Relaxed structures: CeB6

In CeB6, one Ce atom in 4 was replaced by La or Nd. All runs used one cell of 28 atoms, in which the atoms and the lattice relaxed.

CeB6 (Pm-3m), spin-polarized, relaxed in PBE (VASP):
{"group": "Pm-3m", "cell": {"a": 4.116}, "sites": [["B", "6e", 0, 0, 0.3014], ["Ce", "1b", 0.5, 0.5, 0.5]]}

La substituting for Ce in CeB6 (Pm-3m), 1 in 4, spin-polarized, relaxed in PBE (VASP):
{"group": "Im-3m", "cell": {"a": 8.252}, "sites": [["B", "48k", 0.0994, 0.2502, 0.2502], ["Ce", "6b", 0, 0, 0.5], ["La", "2a", 0, 0, 0]]}

La substituting for Ce in CeB6 (Pm-3m), 1 in 4, spin-polarized, relaxed in PBEsol (GPAW):
{"group": "Im-3m", "cell": {"a": 8.207}, "sites": [["B", "48k", 0.0994, 0.2502, 0.2502], ["Ce", "6b", 0, 0, 0.5], ["La", "2a", 0, 0, 0]]}

Nd substituting for Ce in CeB6 (Pm-3m), 1 in 4, spin-polarized, relaxed in PBE (VASP):
{"group": "Im-3m", "cell": {"a": 8.234}, "sites": [["B", "48k", 0.0994, 0.25, 0.25], ["Ce", "6b", 0, 0, 0.5], ["Nd", "2a", 0, 0, 0]]}
